Computed properties of Cu2Au6In (Immm)

This crystal was built from Cu8In (I4/mmm) by replacing 75% of the Cu by Au in an ordered pattern.

How was it computed?
The DFT code relaxed the cell in r2SCAN, with the DFT code's soft PAW datasets, plane waves to 500 eV, Gaussian smearing of 0.1 eV. A copy was also relaxed with the hybrid HISS, PBEsol and the machine-learned potential PET-MAD-S 1.6.

Computing times, on virtual CPUs of a shared AMD EPYC server
Method | k-points | One run
r2SCAN | 9×9×9 | 2.6 min on 1 CPU
PBEsol | 9×9×9 | 1.9 min on 1 CPU
HISS | 9×9×9 | 2.3 min on 16 CPUs
PET-MAD-S 1.6 | n/a | under 1 s on 1 CPU
One run is the wall time to compute the 9-atom cell from scratch, at fixed geometry with those k-points, plus any analysis of its bands, orbitals and charges, which differs between methods.

r2SCAN: This metal's shear constants change too much with the k-mesh or smearing to give. HISS tends to make a metal's bands too wide and its moments too large, so a GGA is often nearer to measurement. HISS is a doubly range-separated hybrid on PBE, with exact exchange only at middle range. The density of states is a broadened average over interpolated bands, and can be 20% or more from the value at the Fermi level itself.

Where are the atoms?
The crystal is orthorhombic (Immm). Its primitive cell in extended XYZ format, in Å:
9
Lattice="-4.4742 4.5752 1.8358 4.4742 -4.5752 1.8358 4.4742 4.5752 -1.8358" pbc="T T T"
Au 2.889 3.125 0
Au 1.585 1.451 1.836
Au 1.585 -1.451 1.836
Au 2.889 6.026 0
Au 0 3.147 0
Au 0 6.003 0
Cu 3.079 0 0
Cu 5.87 0 0
In 0 0 0

What does the calculation predict?
Formation energy (eV/atom): r2SCAN gives −0.062, PBEsol gives −0.056, PET-MAD-S 1.6 gives −0.046
Volume per atom (Å³): r2SCAN gives 16.70, HISS gives 16.76, PBEsol gives 16.27, PET-MAD-S 1.6 gives 16.92
Bulk modulus (GPa): r2SCAN gives 138, PBEsol gives 154, PET-MAD-S 1.6 gives 107
Density of states within 0.4 eV of E_F (states/eV per atom): r2SCAN gives 0.29, HISS gives 0.24, PBEsol gives 0.31

It has no band gap in r2SCAN. It has none in HISS either.

What is known of its stability?
At 0 K, PBEsol finds no imaginary vibration at the zone centre.